Relaxed structures: Mn2P

In Mn2P, every Mn atom was replaced by Ti or Ni. Each began in the structure of Mn2P, and the atoms and the lattice relaxed within its symmetry.

Ti2P (P-62m), relaxed in PBE (VASP):
{"group": "P-62m", "cell": {"a": 6.62, "c": 3.507}, "sites": [["P", "1b", 0, 0, 0.5], ["P", "2c", "1/3", "2/3", 0], ["Ti", "3f", 0, 0.2541, 0], ["Ti", "3g", 0, 0.5919, 0.5]]}

Ni2P (P-62m), held on the lattice of Mn2P, relaxed in PBE (VASP):
{"group": "P-62m", "cell": {"a": 6.073, "c": 3.257}, "sites": [["Ni", "3f", 0, 0.2654, 0], ["Ni", "3g", 0, 0.6077, 0.5], ["P", "1b", 0, 0, 0.5], ["P", "2c", "1/3", "2/3", 0]]}
